Magnetic moments of KV2O5 (Pmmn)

The starting structure is that of NaV2O5 (Pmmn), with Na replaced by K.

VASP relaxed the atoms and the lattice in PBE+U, with PBE PAW potentials (O, K_sv, V_pv), a 520 eV cutoff, Gaussian smearing of 0.05 eV, U = 3.25 eV on V d and 6×2×4 k-points along the computed cell's own vectors. r2SCAN was run once at that geometry, with no U, from the same starting spins. The spins are collinear and spin–orbit coupling is left out, so no moment has an orbital part. An atom's moment is the part within a sphere round it, so the atoms' moments needn't add up to the cell's. In a test, such moments on V to Ni lay typically 0.2 to 0.4 μB from measured ordered moments. In a test, a search of spin orders like the one below ended with antiparallel spins for three in four known antiferromagnets, and with parallel ones for seven in eight ferromagnets.

Computing times, on virtual CPUs of a shared server
Method | k-points | Work | Runs | Total CPU time
PBE+U (VASP) | 6×2×4 | 1 cell of 16 atoms, relaxed | 5 | 88 min
r2SCAN (VASP) | 6×2×4 | 1 cell of 16 atoms, fixed geometry | 1 | 54 min
A total includes any relaxation, mostly from another method's geometry, and further runs for band edges, spin states, other properties or references, whose cells and meshes can differ.

A machine-learned potential finds that the relaxed structure, once disturbed, distorts and gains about 26 meV per atom or more. The PBE+U formation energy is against the pure elements, each relaxed by the same method but with no U on V. It includes the fitted corrections of Wang et al. (2021) that the Materials Project uses: −0.687 eV for each O and −1.700 eV for each V. In a test on known compounds, such values lay typically 0.05 eV per atom from measured enthalpies, and over 0.18 in one case of ten. It doesn't show whether the crystal is stable against other compounds.

The crystal is orthorhombic, Pmmn (No. 59, origin choice 1), with a = 3.710 Å, b = 11.388 Å, c = 5.855 Å. These and the sites are of the conventional cell, and the computed one has 16 atoms.

Element | Site | Position | Spin moment in PBE+U (μB) | Spin moment in r2SCAN (μB)
O | 2b | 1/2, 0, 0.0262 | −0.15 | −0.11
O | 4e | 0, 0.1796, 0.0075 | −0.02 | −0.01
O | 4e | 0, 0.3627, 0.3687 | −0.06 | −0.07
K | 2a | 0, 0, 0.3962 | 0.00 | 0.00
V | 4e | 0, 0.3490, 0.0889 | 0.65 | 0.61

Net spin moment of the 16-atom cell: PBE+U gives 2.00 μB, r2SCAN gives 2.00 μB
Formation energy: PBE+U gives −2.428 eV/atom
Volume: PBE+U gives 15.46 Å³ per atom

In PBE+U the state given has parallel spins, and a gap at the computed k-points. Its spins started with sizes of 3 μB on V. The crystal was first relaxed from a start with parallel spins, and two other patterns of signs were then tried at that geometry. The first state is the one given. The nearest other had antiparallel spins that cancel, and lay 140 meV per atom of V above it. An order that wasn't tried may lie lower. The relaxation kept the symmetry of the atoms and their starting spins. Any distortions of under 0.02 Å were then averaged out.